Computed properties of LiNi2As2 (I4/mmm)

This crystal was modelled from ZrNi2P2 (I4/mmm) by replacing P by As, then replacing Zr by Li.

How was it computed?
r2SCAN: meta-GGA DFT (VASP), gave the structure
PBEsol: plane-wave DFT (GPAW), relaxed for itself
PET-OMat-S: machine-learned potential, relaxed for itself

Computing times, on virtual CPUs of a shared Intel Xeon server
Method | k-points | One run
r2SCAN (VASP) | 11×11×11 | not given
r2SCAN (GPAW) | 11×11×11 | 16 min on 8 CPUs
PBEsol (GPAW) | 11×11×11 | 7.4 min on 2 CPUs
HLE17 (VASP) | 11×11×11 | not given
rSCAN (VASP) | 11×11×11 | not given
PET-OMat-S | n/a | under 1 s on 1 CPU
PBEsol+DMFT (w2dynamics) | 12×12×12 | not given
One run is the wall time to compute the 5-atom cell from scratch, at fixed geometry with those k-points, plus any analysis of its bands, orbitals and charges, which differs between methods. DMFT's k-points and times are for primitive cells, which can have fewer atoms, and one run covers its bands and all the iterations of its loop.

The properties listed below are for a state with no moment on Ni. The density of states is a broadened average over interpolated bands, and can be 20% or more from the value at the Fermi level itself.

Where are the atoms?
The crystal is tetragonal (I4/mmm). Its primitive cell in extended XYZ format, in Å:
5
Lattice="-3.9054 0 0 0 3.9054 0 1.9527 -1.9527 -4.9574" pbc="T T T"
As -1.953 1.953 -1.235
As 0 0 -3.722
Ni -1.953 0 -2.479
Ni 0 1.953 -2.479
Li 0 0 0

What does the calculation predict?
Property | Method and value
Formation energy (eV/atom) | r2SCAN gives −0.422, PBEsol gives −0.381, PET-OMat-S gives −0.367
Volume per atom (Å³) | r2SCAN gives 15.12, PBEsol gives 15.04, PET-OMat-S gives 15.56
Bulk modulus (GPa) | PET-OMat-S gives 79
Density of states at E_F (states/eV per atom) | r2SCAN gives 0.54, PBEsol gives 0.56

It has no band gap in r2SCAN, and the states at the Fermi level are mainly Ni d. Dynamical mean-field theory (PBEsol+DMFT in w2dynamics; U = 8.5 eV and J = 0.93 eV on Ni d; a static U of 2 eV on As p) describes the paramagnet at 600 K. Such results depend on U and J, and some true Mott insulators stay metals. The paramagnet is a Fermi liquid. It has a mass enhancement of 1.3 and no large unscreened d moment.

What is known of its stability?
At 0 K, PET-OMat-S finds no imaginary vibration in a supercell of 40 atoms.